Relaxed structures: Mn2Mo3O8

In Mn2Mo3O8, one Mn atom in 4 (3-fold site) was replaced by Cr or Cu. All runs used one cell of 26 atoms, in which the atoms and the lattice relaxed.

Mn2Mo3O8 (P63mc), spin-polarized, not the ground state, relaxed in PBEsol (VASP) (doubtful: this method may have relaxed the cell to another structure than the given one):
{"group": "P6_3mc", "cell": {"a": 5.75, "c": 10.621}, "sites": [["Mn", "2b", "1/3", "2/3", 0.5388], ["Mn", "2b", "1/3", "2/3", 0.9304], ["Mo", "6c", 0.1822, 0.3644, 0.2451], ["O", "2a", 0, 0, 0.3387], ["O", "2b", "1/3", "2/3", 0.112], ["O", "6c", 0.0319, 0.5159, 0.3723], ["O", "6c", 0.1676, 0.3352, 0.6526]]}

Cu substituting for Mn (3-fold site) in Mn2Mo3O8 (P63mc), 1 in 4, spin-polarized, not the ground state, relaxed in PBEsol (VASP) (doubtful: this method may have relaxed the cell to another structure than the given one):
{"group": "P3m1", "cell": {"a": 5.743, "c": 10.547}, "sites": [["Cu", "1a", 0, 0, 0.0467], ["Mn", "1a", 0, 0, 0.4296], ["Mn", "1c", "2/3", "1/3", 0.5364], ["Mn", "1c", "2/3", "1/3", 0.9323], ["Mo", "3d", 0.1514, 0.3028, 0.7437], ["Mo", "3d", 0.5138, 0.0276, 0.2458], ["O", "1a", 0, 0, 0.6104], ["O", "1b", "1/3", "2/3", 0.3428], ["O", "1b", "1/3", "2/3", 0.838], ["O", "1c", "2/3", "1/3", 0.1127], ["O", "3d", 0.1664, 0.3328, 0.1551], ["O", "3d", 0.3076, 0.1538, 0.8681], ["O", "3d", 0.3664, 0.1832, 0.3753], ["O", "3d", 0.5007, 0.0015, 0.649]]}
